Relaxed structures: CdS

One point defect at a time was put into CdS: S vacancy (site 3 of 3); Cd vacancy (site 2 of 3); H interstitial. The perfect cell has 24 atoms. Its lattice was held, and the atoms relaxed.

A neutral S vacancy (site 3 of 3) in CdS (R3m), 24-atom cell, relaxed in r2SCAN:
23
Lattice="-4.1612 7.2074 0 4.1612 7.2074 0 -4.1612 2.4025 -10.1599" pbc="T T T"
Cd -2.084 6.121 -10.054
S -6.245 10.831 -9.358
S -2.084 10.798 -9.32
S -4.244 7.236 -9.173
S -4.086 14.443 -9.173
Cd -2.084 4.217 -6.934
Cd -2.084 10.634 -6.778
Cd -4.607 7.359 -6.521
Cd 0.439 7.359 -6.521
S -4.255 4.817 -5.909
S -2.084 8.248 -5.95
S -4.074 12.024 -5.909
Cd 2.077 8.174 -3.947
Cd -2.084 8.375 -3.389
Cd -0.046 4.719 -3.333
Cd 0.039 11.927 -3.333
S -2.084 3.36 -2.656
S -4.206 7.165 -2.61
S 0.038 7.165 -2.61
S -2.084 10.779 -2.463
Cd -2.084 3.583 -0.069
Cd 0.025 7.184 -0.043
Cd -0.031 14.392 -0.043

A neutral S vacancy (site 3 of 3) in CdS (R3m), 24-atom cell, relaxed in PBEsol:
23
Lattice="-4.122 7.1395 0 4.122 7.1395 0 -4.122 2.3798 -10.0726" pbc="T T T"
Cd -2.064 6.063 -9.957
S -6.186 10.726 -9.283
S -2.064 10.7 -9.239
S -4.206 7.172 -9.089
S -4.045 14.311 -9.089
Cd -2.064 4.154 -6.873
Cd -2.064 10.54 -6.72
Cd -4.558 7.289 -6.464
Cd 0.429 7.289 -6.464
S -4.216 4.774 -5.855
S -2.064 8.174 -5.898
S -4.035 11.914 -5.855
Cd 2.058 8.091 -3.924
Cd -2.064 8.301 -3.361
Cd -0.047 4.674 -3.304
Cd 0.04 11.813 -3.304
S -2.064 3.32 -2.634
S -4.169 7.1 -2.592
S 0.04 7.1 -2.592
S -2.064 10.68 -2.434
Cd -2.064 3.553 -0.071
Cd 0.027 7.117 -0.047
Cd -0.034 14.257 -0.047

A neutral S vacancy (site 3 of 3) in CdS (R3m), 24-atom cell, relaxed in r2SCAN+D3(BJ):
23
Lattice="-4.1397 7.1702 0 4.1397 7.1702 0 -4.1397 2.3901 -10.11" pbc="T T T"
Cd -2.073 6.087 -9.989
S -2.073 10.743 -9.273
S -6.213 10.766 -9.307
S -4.225 7.199 -9.122
S -4.062 14.37 -9.122
Cd -2.073 4.18 -6.887
Cd -2.073 10.571 -6.743
Cd -4.595 7.332 -6.489
Cd 0.449 7.332 -6.489
S -4.239 4.795 -5.879
S -2.073 8.192 -5.925
S -4.047 11.965 -5.879
Cd 2.066 8.142 -3.951
Cd -2.073 8.332 -3.374
Cd -0.042 4.696 -3.316
Cd 0.036 11.866 -3.316
S -2.073 3.337 -2.649
S -4.192 7.134 -2.602
S 0.046 7.134 -2.602
S -2.073 10.722 -2.44
Cd -2.073 3.564 -0.074
Cd 0.026 7.147 -0.048
Cd -0.033 14.317 -0.048

A neutral Cd vacancy (site 2 of 3) in CdS (R3m), 24-atom cell, spin-polarized, relaxed in r2SCAN:
{"group": "R3m", "cell": {"a": 8.322, "c": 30.48}, "sites": [["Cd", "3a", 0, 0, 0.4997], ["Cd", "3a", 0, 0, 0.9449], ["Cd", "9b", 0.0002, 0.5001, 0.723], ["Cd", "9b", 0.0088, 0.5044, 0.4989], ["Cd", "9b", 0.1667, 0.3334, 0.2784], ["S", "3a", 0, 0, 0.0285], ["S", "3a", 0, 0, 0.5837], ["S", "3a", 0, 0, 0.802], ["S", "9b", 0.0008, 0.5004, 0.5831], ["S", "9b", 0.0013, 0.5007, 0.8065], ["S", "9b", 0.0079, 0.5039, 0.0281]]}

A neutral Cd vacancy (site 2 of 3) in CdS (R3m), 24-atom cell, spin-polarized, relaxed in PBEsol (doubtful):
{"group": "R3m", "cell": {"a": 8.244, "c": 30.218}, "sites": [["Cd", "3a", 0, 0, 0.4993], ["Cd", "3a", 0, 0, 0.9453], ["Cd", "9b", 0.0106, 0.5053, 0.499], ["Cd", "9b", 0.167, 0.3339, 0.28], ["Cd", "9b", 0.1703, 0.3405, 0.0546], ["S", "3a", 0, 0, 0.0289], ["S", "3a", 0, 0, 0.5832], ["S", "3a", 0, 0, 0.8012], ["S", "9b", 0.0018, 0.5009, 0.8056], ["S", "9b", 0.1669, 0.3337, 0.9168], ["S", "9b", 0.1701, 0.3401, 0.3624]]}

A neutral Cd vacancy (site 2 of 3) in CdS (R3m), 24-atom cell, spin-polarized, relaxed in r2SCAN+D3(BJ):
{"group": "R3m", "cell": {"a": 8.279, "c": 30.33}, "sites": [["Cd", "3a", 0, 0, 0.055], ["Cd", "3a", 0, 0, 0.5005], ["Cd", "9b", 0.0009, 0.5004, 0.0543], ["Cd", "9b", 0.0022, 0.5011, 0.2776], ["Cd", "9b", 0.1714, 0.3428, 0.8346], ["S", "3a", 0, 0, 0.199], ["S", "3a", 0, 0, 0.4166], ["S", "3a", 0, 0, 0.9714], ["S", "9b", 0.0002, 0.5001, 0.9712], ["S", "9b", 0.1668, 0.3335, 0.7501], ["S", "9b", 0.1674, 0.3348, 0.5271]]}

A neutral H interstitial in CdS (R3m), 24-atom cell, spin-polarized, relaxed in r2SCAN:
25
Lattice="-4.1612 7.2074 0 4.1612 7.2074 0 -4.1612 2.4025 -10.1599" pbc="T T T"
Cd -2.085 5.898 -9.919
S -4.191 7.163 -9.32
S -6.246 10.696 -9.311
S -2.085 10.764 -9.348
S -4.14 14.371 -9.32
Cd -2.085 3.537 -6.764
Cd -4.184 7.173 -6.779
Cd 0.014 7.173 -6.779
Cd -2.085 10.734 -6.8
S -4.172 4.755 -5.972
S -2.085 8.343 -6.003
S -4.159 11.963 -5.972
S -6.246 8.359 -5.922
Cd -0.141 4.896 -3.466
Cd 0.132 12.104 -3.466
Cd 2.076 8.359 -3.383
Cd -2.085 8.642 -3.437
S -2.085 3.571 -2.566
S -4.103 7.275 -2.578
S -0.067 7.275 -2.578
S -2.085 11.417 -2.285
H 2.076 5.48 -1.72
Cd 0.014 7.148 -0.046
Cd 2.076 10.757 -0.019
Cd -0.023 14.355 -0.046

A neutral H interstitial in CdS (R3m), 24-atom cell, spin-polarized, relaxed in PBEsol:
25
Lattice="-4.122 7.1395 0 4.122 7.1395 0 -4.122 2.3798 -10.0726" pbc="T T T"
Cd -2.065 13.061 -10.06
Cd -2.065 5.843 -9.872
S -6.187 10.595 -9.252
S -4.133 7.102 -9.23
S -2.065 10.688 -9.238
S -4.12 14.242 -9.23
Cd -2.065 3.528 -6.734
Cd -4.121 7.148 -6.714
Cd -0.009 7.148 -6.714
Cd -2.065 10.696 -6.721
S -4.115 4.749 -5.927
S -6.187 8.306 -5.887
S -2.065 8.332 -5.891
S -4.138 11.889 -5.927
Cd -0.152 4.827 -3.447
Cd 2.057 8.303 -3.381
Cd -2.065 8.412 -3.357
Cd 0.143 11.967 -3.447
S -2.065 3.534 -2.515
S -4.113 7.174 -2.526
S -0.018 7.174 -2.526
S -2.065 11.189 -2.339
H 2.057 5.373 -1.85
Cd 0.033 7.086 -0.012
Cd 4.08 7.086 -0.012

A neutral H interstitial in CdS (R3m), 24-atom cell, spin-polarized, relaxed in r2SCAN+D3(BJ):
25
Lattice="-4.1397 7.1702 0 4.1397 7.1702 0 -4.1397 2.3901 -10.11" pbc="T T T"
Cd -2.074 5.853 -9.878
S -4.166 7.12 -9.273
S -6.214 10.626 -9.27
S -2.074 10.703 -9.305
S -4.122 14.291 -9.273
Cd -2.074 10.672 -6.77
Cd -2.074 3.515 -6.734
Cd -4.161 7.135 -6.744
Cd 0.012 7.135 -6.744
S -2.074 8.298 -5.96
S -4.152 4.727 -5.946
S -6.214 8.313 -5.891
S -4.137 11.897 -5.946
Cd -0.143 4.873 -3.451
Cd 0.134 12.043 -3.451
Cd 2.065 8.31 -3.363
Cd -2.074 8.643 -3.408
S -2.074 3.55 -2.551
S -4.07 7.246 -2.572
S -0.079 7.246 -2.572
S -2.074 11.372 -2.273
H 2.065 5.474 -1.695
Cd 0.018 7.101 -0.054
Cd -0.027 14.271 -0.054
Cd 2.065 10.698 -0.016
